Relaxed structures: Sn6H16O4P2

Biaxial strain was applied to Sn6H16O4P2 in the (100) plane. Positive strain is tensile. The atoms and the rest of the lattice relaxed, so that the only stress is the imposed one.

Sn6H16O4P2 (P-1), relaxed in HSE06+D3 (VASP):
{"group": "P-1", "cell": {"a": 5.716, "b": 7.525, "c": 11.353, "alpha": 95.07, "beta": 102.05, "gamma": 104.91}, "sites": [["H", "2i", 0.0473, 0.8511, 0.3817], ["H", "2i", 0.0775, 0.206, 0.0427], ["H", "2i", 0.1324, 0.2275, 0.3726], ["H", "2i", 0.1357, 0.9686, 0.1171], ["H", "2i", 0.1526, 0.5957, 0.7913], ["H", "2i", 0.2859, 0.7014, 0.5702], ["H", "2i", 0.3416, 0.0047, 0.8462], ["H", "2i", 0.4277, 0.6335, 0.0094], ["O", "2i", 0.1123, 0.833, 0.101], ["O", "2i", 0.1813, 0.2025, 0.1234], ["P", "2i", 0.4949, 0.3645, 0.678], ["Sn", "2i", 0.1273, 0.3607, 0.2584], ["Sn", "2i", 0.3286, 0.8271, 0.4538], ["Sn", "2i", 0.4443, 0.7831, 0.1337]]}

Sn6H16O4P2 (P-1), relaxed in r2SCAN+D3(BJ) (our DFT code):
{"group": "P-1", "cell": {"a": 5.411, "b": 7.441, "c": 11.299, "alpha": 94.24, "beta": 102.34, "gamma": 104.22}, "sites": [["H", "2i", 0.0263, 0.8556, 0.3797], ["H", "2i", 0.0984, 0.2088, 0.0449], ["H", "2i", 0.1072, 0.9563, 0.1199], ["H", "2i", 0.1301, 0.2105, 0.3737], ["H", "2i", 0.1828, 0.6128, 0.7942], ["H", "2i", 0.2739, 0.6966, 0.5703], ["H", "2i", 0.3503, 0.0069, 0.8522], ["H", "2i", 0.4133, 0.6234, 0.009], ["O", "2i", 0.0793, 0.8193, 0.1048], ["O", "2i", 0.1935, 0.1964, 0.1276], ["P", "2i", 0.489, 0.3713, 0.6743], ["Sn", "2i", 0.1183, 0.3505, 0.2603], ["Sn", "2i", 0.3216, 0.8266, 0.4538], ["Sn", "2i", 0.4384, 0.7757, 0.1335]]}

Sn6H16O4P2 (P-1), -0.75% biaxial strain in the (100) plane, relaxed in HSE06+D3 (VASP):
{"group": "P-1", "cell": {"a": 5.741, "b": 7.473, "c": 11.325, "alpha": 95.22, "beta": 101.82, "gamma": 104.68}, "sites": [["H", "2i", 0.0478, 0.8479, 0.386], ["H", "2i", 0.0741, 0.2061, 0.0409], ["H", "2i", 0.126, 0.2242, 0.3708], ["H", "2i", 0.1365, 0.969, 0.1172], ["H", "2i", 0.1507, 0.5913, 0.7916], ["H", "2i", 0.2937, 0.7017, 0.574], ["H", "2i", 0.343, 0.002, 0.8432], ["H", "2i", 0.4339, 0.6355, 0.0099], ["O", "2i", 0.1147, 0.8325, 0.1025], ["O", "2i", 0.1783, 0.2022, 0.1212], ["P", "2i", 0.496, 0.3675, 0.6775], ["Sn", "2i", 0.125, 0.3605, 0.2577], ["Sn", "2i", 0.3303, 0.8259, 0.456], ["Sn", "2i", 0.4462, 0.7838, 0.1351]]}

Sn6H16O4P2 (P-1), -0.75% biaxial strain in the (100) plane, relaxed in rVV10 (our DFT code) (doubtful: it relaxed to a cell whose proportions differ from the given one's by over 8%):
{"group": "P-1", "cell": {"a": 5.264, "b": 7.395, "c": 11.427, "alpha": 93.84, "beta": 100.86, "gamma": 104.69}, "sites": [["H", "2i", 0.0076, 0.8462, 0.3891], ["H", "2i", 0.0888, 0.9494, 0.12], ["H", "2i", 0.1046, 0.2098, 0.0419], ["H", "2i", 0.1073, 0.186, 0.3661], ["H", "2i", 0.2124, 0.6273, 0.7963], ["H", "2i", 0.2775, 0.683, 0.5714], ["H", "2i", 0.3594, 0.0038, 0.8612], ["H", "2i", 0.4034, 0.6168, 0.0045], ["O", "2i", 0.0551, 0.809, 0.1079], ["O", "2i", 0.1929, 0.1901, 0.1238], ["P", "2i", 0.4867, 0.3795, 0.6779], ["Sn", "2i", 0.1004, 0.339, 0.2576], ["Sn", "2i", 0.3197, 0.8209, 0.455], ["Sn", "2i", 0.435, 0.7705, 0.1297]]}

Sn6H16O4P2 (P-1), -0.75% biaxial strain in the (100) plane, relaxed in r2SCAN+D3(BJ) (our DFT code):
{"group": "P-1", "cell": {"a": 5.497, "b": 7.39, "c": 11.141, "alpha": 94.07, "beta": 101.6, "gamma": 104.6}, "sites": [["H", "2i", 0.0315, 0.8482, 0.3838], ["H", "2i", 0.0933, 0.2087, 0.0416], ["H", "2i", 0.117, 0.9599, 0.1198], ["H", "2i", 0.127, 0.2078, 0.374], ["H", "2i", 0.1691, 0.6059, 0.7931], ["H", "2i", 0.284, 0.6956, 0.5763], ["H", "2i", 0.3484, 0.0037, 0.8561], ["H", "2i", 0.4145, 0.6246, 0.0051], ["O", "2i", 0.0897, 0.8217, 0.1061], ["O", "2i", 0.1937, 0.1986, 0.1239], ["P", "2i", 0.4864, 0.3714, 0.6747], ["Sn", "2i", 0.1228, 0.3518, 0.2603], ["Sn", "2i", 0.3252, 0.8247, 0.4561], ["Sn", "2i", 0.4414, 0.7778, 0.1312]]}

Sn6H16O4P2 (P-1), +0.75% biaxial strain in the (100) plane, relaxed in HSE06+D3 (VASP):
{"group": "P-1", "cell": {"a": 5.675, "b": 7.585, "c": 11.503, "alpha": 95.22, "beta": 103.22, "gamma": 104.52}, "sites": [["H", "2i", 0.0444, 0.8559, 0.3765], ["H", "2i", 0.0789, 0.2054, 0.0451], ["H", "2i", 0.1327, 0.2318, 0.3718], ["H", "2i", 0.1346, 0.9678, 0.1178], ["H", "2i", 0.1604, 0.5985, 0.7952], ["H", "2i", 0.2785, 0.7047, 0.5658], ["H", "2i", 0.3371, 0.0075, 0.8383], ["H", "2i", 0.4318, 0.6342, 0.0151], ["O", "2i", 0.111, 0.8336, 0.1005], ["O", "2i", 0.1816, 0.2021, 0.1264], ["P", "2i", 0.4965, 0.3644, 0.6757], ["Sn", "2i", 0.1245, 0.3611, 0.2577], ["Sn", "2i", 0.3263, 0.8288, 0.4519], ["Sn", "2i", 0.4462, 0.7825, 0.138]]}

Sn6H16O4P2 (P-1), +0.75% biaxial strain in the (100) plane, relaxed in rVV10 (our DFT code) (doubtful: it relaxed to a cell whose proportions differ from the given one's by over 8%):
{"group": "P-1", "cell": {"a": 5.184, "b": 7.507, "c": 11.6, "alpha": 93.84, "beta": 102.02, "gamma": 104.14}, "sites": [["H", "2i", 0.003, 0.8549, 0.3847], ["H", "2i", 0.084, 0.9489, 0.1197], ["H", "2i", 0.1078, 0.2093, 0.0452], ["H", "2i", 0.1118, 0.1933, 0.3657], ["H", "2i", 0.2258, 0.6317, 0.7993], ["H", "2i", 0.2696, 0.6875, 0.5666], ["H", "2i", 0.3578, 0.0077, 0.8554], ["H", "2i", 0.4048, 0.6182, 0.0095], ["O", "2i", 0.0495, 0.8111, 0.1061], ["O", "2i", 0.1925, 0.1898, 0.1275], ["P", "2i", 0.4894, 0.3786, 0.6765], ["Sn", "2i", 0.0966, 0.3401, 0.2567], ["Sn", "2i", 0.3174, 0.8236, 0.4529], ["Sn", "2i", 0.4361, 0.7699, 0.1329]]}

Sn6H16O4P2 (P-1), +0.75% biaxial strain in the (100) plane, relaxed in r2SCAN+D3(BJ) (our DFT code):
{"group": "P-1", "cell": {"a": 5.425, "b": 7.5, "c": 11.313, "alpha": 94.09, "beta": 102.89, "gamma": 104.0}, "sites": [["H", "2i", 0.0284, 0.8578, 0.3768], ["H", "2i", 0.0977, 0.2083, 0.0465], ["H", "2i", 0.1126, 0.9587, 0.1199], ["H", "2i", 0.1342, 0.2175, 0.3755], ["H", "2i", 0.1795, 0.6095, 0.7954], ["H", "2i", 0.2734, 0.6999, 0.5696], ["H", "2i", 0.3449, 0.0081, 0.8501], ["H", "2i", 0.418, 0.6264, 0.0103], ["O", "2i", 0.0851, 0.8233, 0.1035], ["O", "2i", 0.1954, 0.1984, 0.1296], ["P", "2i", 0.4875, 0.3695, 0.6731], ["Sn", "2i", 0.1216, 0.3539, 0.2606], ["Sn", "2i", 0.3227, 0.828, 0.4531], ["Sn", "2i", 0.4426, 0.7774, 0.1345]]}

Sn6H16O4P2 (P-1), +1.5% biaxial strain in the (100) plane, relaxed in HSE06+D3 (VASP):
{"group": "P-1", "cell": {"a": 5.65, "b": 7.64, "c": 11.586, "alpha": 95.21, "beta": 103.15, "gamma": 105.08}, "sites": [["H", "2i", 0.0445, 0.8603, 0.3726], ["H", "2i", 0.0823, 0.206, 0.0465], ["H", "2i", 0.1339, 0.9685, 0.117], ["H", "2i", 0.1391, 0.2346, 0.3714], ["H", "2i", 0.1633, 0.6039, 0.7946], ["H", "2i", 0.2666, 0.7022, 0.5589], ["H", "2i", 0.3363, 0.0093, 0.8441], ["H", "2i", 0.422, 0.6314, 0.0143], ["O", "2i", 0.1078, 0.8349, 0.0988], ["O", "2i", 0.1849, 0.204, 0.1274], ["P", "2i", 0.4965, 0.3595, 0.6782], ["Sn", "2i", 0.1262, 0.3616, 0.2574], ["Sn", "2i", 0.3238, 0.8301, 0.4487], ["Sn", "2i", 0.4427, 0.7826, 0.1355]]}

Sn6H16O4P2 (P-1), +1.5% biaxial strain in the (100) plane, relaxed in rVV10 (our DFT code) (doubtful: it relaxed to a cell whose proportions differ from the given one's by over 8%):
{"group": "P-1", "cell": {"a": 5.128, "b": 7.563, "c": 11.621, "alpha": 80.48, "beta": 78.02, "gamma": 77.24}, "sites": [["H", "2i", 0.0413, 0.9496, 0.8799], ["H", "2i", 0.0619, 0.7908, 0.0475], ["H", "2i", 0.2442, 0.2073, 0.6321], ["H", "2i", 0.3069, 0.6933, 0.4409], ["H", "2i", 0.3692, 0.8711, 0.6258], ["H", "2i", 0.3995, 0.3766, 0.0121], ["H", "2i", 0.4254, 0.3771, 0.8012], ["H", "2i", 0.4923, 0.0076, 0.1494], ["O", "2i", 0.0583, 0.8138, 0.8944], ["O", "2i", 0.0613, 0.8102, 0.1305], ["P", "2i", 0.1913, 0.3762, 0.3253], ["Sn", "2i", 0.1338, 0.8284, 0.551], ["Sn", "2i", 0.1547, 0.3475, 0.7435], ["Sn", "2i", 0.3064, 0.2276, 0.1354]]}

Sn6H16O4P2 (P-1), +1.5% biaxial strain in the (100) plane, relaxed in r2SCAN+D3(BJ) (our DFT code):
{"group": "P-1", "cell": {"a": 5.363, "b": 7.554, "c": 11.399, "alpha": 79.42, "beta": 76.4, "gamma": 76.2}, "sites": [["H", "2i", 0.0181, 0.9553, 0.8795], ["H", "2i", 0.0532, 0.7915, 0.0492], ["H", "2i", 0.2383, 0.219, 0.6234], ["H", "2i", 0.3012, 0.7021, 0.434], ["H", "2i", 0.3497, 0.8635, 0.6265], ["H", "2i", 0.3965, 0.3836, 0.795], ["H", "2i", 0.3992, 0.3746, 0.0124], ["H", "2i", 0.4984, 0.0112, 0.1525], ["O", "2i", 0.0292, 0.8211, 0.8966], ["O", "2i", 0.0609, 0.8036, 0.1329], ["P", "2i", 0.1818, 0.3695, 0.3277], ["Sn", "2i", 0.1324, 0.8295, 0.5485], ["Sn", "2i", 0.1437, 0.3524, 0.7386], ["Sn", "2i", 0.3014, 0.2246, 0.1361]]}

Sn6H16O4P2 (P-1), +1.5% biaxial strain in the (100) plane, other dimensions held, relaxed in HSE06+D3 (VASP):
{"group": "P-1", "cell": {"a": 5.703, "b": 7.646, "c": 11.584, "alpha": 95.22, "beta": 102.37, "gamma": 105.17}, "sites": [["H", "2i", 0.0482, 0.8607, 0.3762], ["H", "2i", 0.0803, 0.2063, 0.0475], ["H", "2i", 0.1304, 0.9673, 0.1165], ["H", "2i", 0.1408, 0.2373, 0.3728], ["H", "2i", 0.1588, 0.6012, 0.7908], ["H", "2i", 0.2704, 0.7016, 0.5594], ["H", "2i", 0.344, 0.0074, 0.8468], ["H", "2i", 0.4209, 0.6337, 0.0123], ["O", "2i", 0.1063, 0.8343, 0.0976], ["O", "2i", 0.1805, 0.2034, 0.1278], ["P", "2i", 0.4996, 0.3583, 0.6808], ["Sn", "2i", 0.1269, 0.3632, 0.2583], ["Sn", "2i", 0.3252, 0.8306, 0.4492], ["Sn", "2i", 0.4385, 0.784, 0.1333]]}

Sn6H16O4P2 (P-1), +1.5% biaxial strain in the (100) plane, other dimensions held, relaxed in rVV10 (our DFT code) (doubtful: it relaxed to a cell whose proportions differ from the given one's by over 8%):
{"group": "P-1", "cell": {"a": 5.216, "b": 7.565, "c": 11.686, "alpha": 93.84, "beta": 101.67, "gamma": 104.59}, "sites": [["H", "2i", 0.0082, 0.8576, 0.3818], ["H", "2i", 0.0855, 0.9494, 0.1188], ["H", "2i", 0.1061, 0.2096, 0.047], ["H", "2i", 0.1186, 0.1987, 0.3666], ["H", "2i", 0.2226, 0.6328, 0.7959], ["H", "2i", 0.2614, 0.6869, 0.5617], ["H", "2i", 0.3567, 0.0088, 0.858], ["H", "2i", 0.4027, 0.6184, 0.0098], ["O", "2i", 0.0513, 0.8127, 0.1039], ["O", "2i", 0.1909, 0.1912, 0.1285], ["P", "2i", 0.4903, 0.3746, 0.6789], ["Sn", "2i", 0.0998, 0.3421, 0.2572], ["Sn", "2i", 0.3175, 0.8248, 0.4507], ["Sn", "2i", 0.4339, 0.771, 0.1314]]}

Sn6H16O4P2 (P-1), +1.5% biaxial strain in the (100) plane, other dimensions held, relaxed in r2SCAN+D3(BJ) (our DFT code):
{"group": "P-1", "cell": {"a": 5.455, "b": 7.559, "c": 11.396, "alpha": 94.08, "beta": 102.53, "gamma": 104.34}, "sites": [["H", "2i", 0.0317, 0.86, 0.3771], ["H", "2i", 0.0957, 0.2095, 0.0471], ["H", "2i", 0.1166, 0.9616, 0.1188], ["H", "2i", 0.1359, 0.2218, 0.3739], ["H", "2i", 0.1773, 0.6085, 0.795], ["H", "2i", 0.2701, 0.6997, 0.5667], ["H", "2i", 0.342, 0.0063, 0.8496], ["H", "2i", 0.4218, 0.6309, 0.0116], ["O", "2i", 0.0896, 0.8273, 0.1023], ["O", "2i", 0.195, 0.2021, 0.1292], ["P", "2i", 0.4899, 0.3659, 0.675], ["Sn", "2i", 0.1226, 0.3567, 0.2595], ["Sn", "2i", 0.3226, 0.829, 0.4521], ["Sn", "2i", 0.4436, 0.7808, 0.1345]]}
